Relaxed structures: ZrTiSiGe

Biaxial strain was applied to ZrTiSiGe in the (001) plane. Positive strain is tensile. Indices refer to the conventional cell of the ordered crystal (Pm). The atoms and the rest of the lattice relaxed, so that the only stress is the imposed one.

ZrTiSiGe (Pm), -1.5% biaxial strain in the (001) plane, relaxed in PBEsol (GPAW):
{"group": "Pm", "cell": {"a": 5.114, "b": 3.69, "c": 6.891, "beta": 90.83}, "sites": [["Ge", "1a", 0.5401, 0, 0.2864], ["Ge", "1b", 0.0554, 0.5, 0.698], ["Si", "1a", 0.3454, 0, 0.803], ["Si", "1b", 0.8606, 0.5, 0.2134], ["Ti", "1a", 0.0692, 0, 0.4256], ["Ti", "1b", 0.3264, 0.5, 0.068], ["Zr", "1a", 0.8297, 0, 0.9335], ["Zr", "1b", 0.5672, 0.5, 0.5721]]}

ZrTiSiGe (Pm), -0.75% biaxial strain in the (001) plane, relaxed in PBEsol (GPAW):
{"group": "Pm", "cell": {"a": 5.153, "b": 3.718, "c": 6.842, "beta": 90.87}, "sites": [["Ge", "1a", 0.5409, 0, 0.2868], ["Ge", "1b", 0.056, 0.5, 0.6974], ["Si", "1a", 0.3446, 0, 0.8035], ["Si", "1b", 0.8599, 0.5, 0.2131], ["Ti", "1a", 0.0694, 0, 0.4246], ["Ti", "1b", 0.3262, 0.5, 0.0691], ["Zr", "1a", 0.8298, 0, 0.9322], ["Zr", "1b", 0.5671, 0.5, 0.5733]]}

ZrTiSiGe (Pm), +0.75% biaxial strain in the (001) plane, relaxed in PBEsol (GPAW):
{"group": "Pm", "cell": {"a": 5.231, "b": 3.775, "c": 6.75, "beta": 90.89}, "sites": [["Ge", "1a", 0.5414, 0, 0.2873], ["Ge", "1b", 0.0571, 0.5, 0.6964], ["Si", "1a", 0.3436, 0, 0.8043], ["Si", "1b", 0.8589, 0.5, 0.2127], ["Ti", "1a", 0.0694, 0, 0.4227], ["Ti", "1b", 0.3263, 0.5, 0.0712], ["Zr", "1a", 0.8302, 0, 0.9299], ["Zr", "1b", 0.567, 0.5, 0.5755]]}

ZrTiSiGe (Pm), +1.5% biaxial strain in the (001) plane, relaxed in PBEsol (GPAW):
{"group": "Pm", "cell": {"a": 5.27, "b": 3.803, "c": 6.707, "beta": 90.92}, "sites": [["Ge", "1a", 0.5416, 0, 0.2875], ["Ge", "1b", 0.0574, 0.5, 0.696], ["Si", "1a", 0.3431, 0, 0.8046], ["Si", "1b", 0.8586, 0.5, 0.2125], ["Ti", "1a", 0.0695, 0, 0.4219], ["Ti", "1b", 0.3263, 0.5, 0.0721], ["Zr", "1a", 0.8306, 0, 0.9289], ["Zr", "1b", 0.5668, 0.5, 0.5764]]}

ZrTiSiGe (Pm), +1.5% biaxial strain in the (001) plane, other dimensions held, relaxed in PBEsol (GPAW):
{"group": "Pm", "cell": {"a": 5.27, "b": 3.803, "c": 6.795, "beta": 90.9}, "sites": [["Ge", "1a", 0.5413, 0, 0.2875], ["Ge", "1b", 0.0568, 0.5, 0.6964], ["Si", "1a", 0.3437, 0, 0.8043], ["Si", "1b", 0.8592, 0.5, 0.2125], ["Ti", "1a", 0.069, 0, 0.4228], ["Ti", "1b", 0.3268, 0.5, 0.0709], ["Zr", "1a", 0.8304, 0, 0.9301], ["Zr", "1b", 0.5668, 0.5, 0.5755]]}
